Crystal record: VZr3C2N2 (P-3m1)

VZr3C2N2 was built from VMo3C2N2 (P-3m1; itself made from MoN by substitution) by replacing Mo by Zr.

How was it computed?
Quantum ESPRESSO relaxed the cell in PBEsol, with GBRV 1.5 ultrasoft PBEsol pseudopotentials, cutoffs of 50 Ry for the orbitals and 400 Ry for the density, and Gaussian smearing of 0.1 eV. A copy was also relaxed with the machine-learned potential MACE-MPA-0.

Computing times, on virtual CPUs of a shared server
Method | k-points | One run
PBEsol (Quantum ESPRESSO) | 15×15×4 | 83 s on 6 CPUs
r2SCAN (VASP) | 15×15×4 | not given
MACE-MPA-0 | n/a | under 1 s on 1 CPU
One run is the wall time to compute the 8-atom cell from scratch, at fixed geometry with those k-points, plus any analysis of its bands, orbitals and charges, which differs between methods.

The formation energy's elemental references include diamond-cubic C. The density of states is a broadened average over interpolated bands, and can be 20% or more from the value at the Fermi level itself.

Where are the atoms?
data_VZr3C2N2
_symmetry_space_group_name_H-M 'P-3m1'
_symmetry_Int_Tables_number 164
_cell_length_a 3.101
_cell_length_b 3.101
_cell_length_c 11.186
_cell_angle_alpha 90
_cell_angle_beta 90
_cell_angle_gamma 120
loop_
_atom_site_label
_atom_site_fract_x
_atom_site_fract_y
_atom_site_fract_z
C1 0.6667 0.3333 0.3929
N1 0.6667 0.3333 0.122
V1 0 0 0.5
Zr1 0 0 0.2587
Zr2 0 0 0

What is known of its stability?
At 0 K, MACE-MPA-0 finds it unstable, with imaginary vibration in a supercell of 32 atoms (down to 82i cm⁻¹).

What does the calculation predict?
Property | PBEsol | MACE-MPA-0
Formation energy (eV/atom) | −0.887 | −0.804
Volume per atom (Å³) | 11.64 | 12.01
Bulk modulus (GPa) | n/a | 232
Density of states at E_F (states/eV per atom) | 0.32 | n/a

It has no band gap in PBEsol, and the states at the Fermi level are mainly Zr d and V d.